Hf2CuPd (P21/m)

Hf2CuPd was built from NbPd (P4/nmm) by replacing Nb by Hf, then making a 2 + 2 superlattice of Pd and Cu (100) planes.

How was it computed?
r2SCAN: meta-GGA DFT (our DFT code), gave the structure
HSE06: hybrid DFT (our DFT code), relaxed for itself
PBEsol: plane-wave DFT (our DFT code), relaxed for itself
PET-OMAD-S: machine-learned potential, relaxed for itself

Computing times, on virtual CPUs of a shared AMD EPYC server
Method | k-points | One run
r2SCAN (our DFT code) | 11×6×6 | 3.1 min on 1 CPU
r2SCAN (VASP) | 11×6×6 | not given
PBEsol (our DFT code) | 11×6×6 | 1.9 min on 1 CPU
MVS (VASP) | 11×6×6 | not given
HSE06 (our DFT code) | 10×6×6 | 2.3 min on 12 CPUs
PET-OMAD-S | n/a | under 1 s on 1 CPU
One run is the wall time to compute the 8-atom cell from scratch, at fixed geometry with those k-points, plus any analysis of its bands, orbitals and charges, which differs between methods.

HSE06 tends to make a metal's bands too wide and its moments too large, so a GGA is often nearer to measurement. The density of states is a broadened average over interpolated bands, and can be 20% or more from the value at the Fermi level itself.

Where are the atoms?
The crystal is monoclinic (P21/m). Its primitive cell in extended XYZ format, in Å:
8
Lattice="3.333 0 0 0 6.2974 0.0208 0 0.0231 6.6343" pbc="T T T"
Hf 0 5.348 1.678
Hf 0 5.304 5
Hf 1.667 1.034 6.631
Hf 1.667 0.967 3.318
Cu 0 2.471 1.772
Cu 1.667 3.843 3.224
Pd 0 2.48 4.855
Pd 1.667 3.835 0.141

What does the calculation predict?
Method | Formation energy (eV/atom) | Volume per atom (Å³) | Bulk modulus (GPa) | Density of states within 0.4 eV of E_F (states/eV per atom)
r2SCAN | −0.424 | 17.41 | n/a | 0.51
HSE06 | −0.475 | 17.68 | n/a | 0.41
PBEsol | −0.421 | 17.02 | n/a | 0.55
PET-OMAD-S | −0.423 | 17.07 | 134 | n/a

It has no band gap in r2SCAN. It has none in HSE06 either.

What is known of its stability?
At 0 K, PBEsol finds no imaginary vibration at the zone centre.